Computed properties of Cu4Zn2SnGeSe8 (C2)

This crystal was modelled from Cu2ZnSnSe4 (I-4) by replacing 50% of the Sn by Ge in an ordered pattern.

We optimised the atoms and lattice with plane-wave PBEsol in VASP, keeping the symmetry. We then ran the hybrid HSEsol (VASP) on the result. For comparison we relaxed it with the machine-learned potential MACE-MPA-0.

Computing times, on virtual CPUs of a shared Intel Xeon server
Method | k-points | One run
PBEsol (VASP) | 4×4×3 | not given
r2SCAN (GPAW) | 4×4×3 | 20 min on 8 CPUs
HSE06 (VASP) | 2×2×2 | not given
HSEsol (VASP) | 2×2×2 | not given
MACE-MPA-0 | n/a | under 1 s on 1 CPU
One run is the wall time to compute the 16-atom cell from scratch, at fixed geometry with those k-points, plus any analysis of its bands, orbitals and charges, which differs between methods.

HSEsol is HSE06's screened hybrid on PBEsol in place of PBE.

The crystal is monoclinic (C2). Its primitive cell in extended XYZ format, in Å:
16
Lattice="-2.8091 2.8094 5.5969 2.8091 -2.8094 5.5969 5.6204 5.621 0" pbc="T T T"
Cu 2.817 -2.764 5.596
Cu 2.802 2.765 5.596
Cu 2.81 0.001 2.819
Cu 5.62 2.811 8.379
Zn 0.024 0.022 5.597
Zn 5.596 -0.02 5.597
Se -1.349 1.526 6.932
Se 4.2 1.442 6.994
Se 1.451 1.415 4.176
Se 4.327 4.163 9.881
Se 1.35 4.094 6.932
Se 7.04 4.18 6.994
Se 1.359 1.396 9.773
Se 4.104 4.269 4.285
Ge 2.81 0.001 8.391
Sn 5.62 2.811 2.802

Property | Method and value
Band gap (eV) | PBEsol gives 0.00, HSEsol gives 0.77
Formation energy (eV/atom) | PBEsol gives −0.351, MACE-MPA-0 gives −0.383
Volume per atom (Å³) | PBEsol gives 22.09, MACE-MPA-0 gives 23.29
Bulk modulus (GPa) | MACE-MPA-0 gives 56

It has no band gap in PBEsol. Local-orbital PBEsol+D3(BJ) in the program SIESTA disagrees on the formation energy, giving −0.191 eV/atom. mBEEF in the program VASP has no result, as its relaxation didn't settle in 14 steps.

At 0 K, MACE-MPA-0 finds no imaginary vibration in a supercell of 64 atoms. Its PBEsol energy of mixing from Cu2ZnSnSe4 and Cu2ZnGeSe4 in the I-4 structure is +3 meV/atom.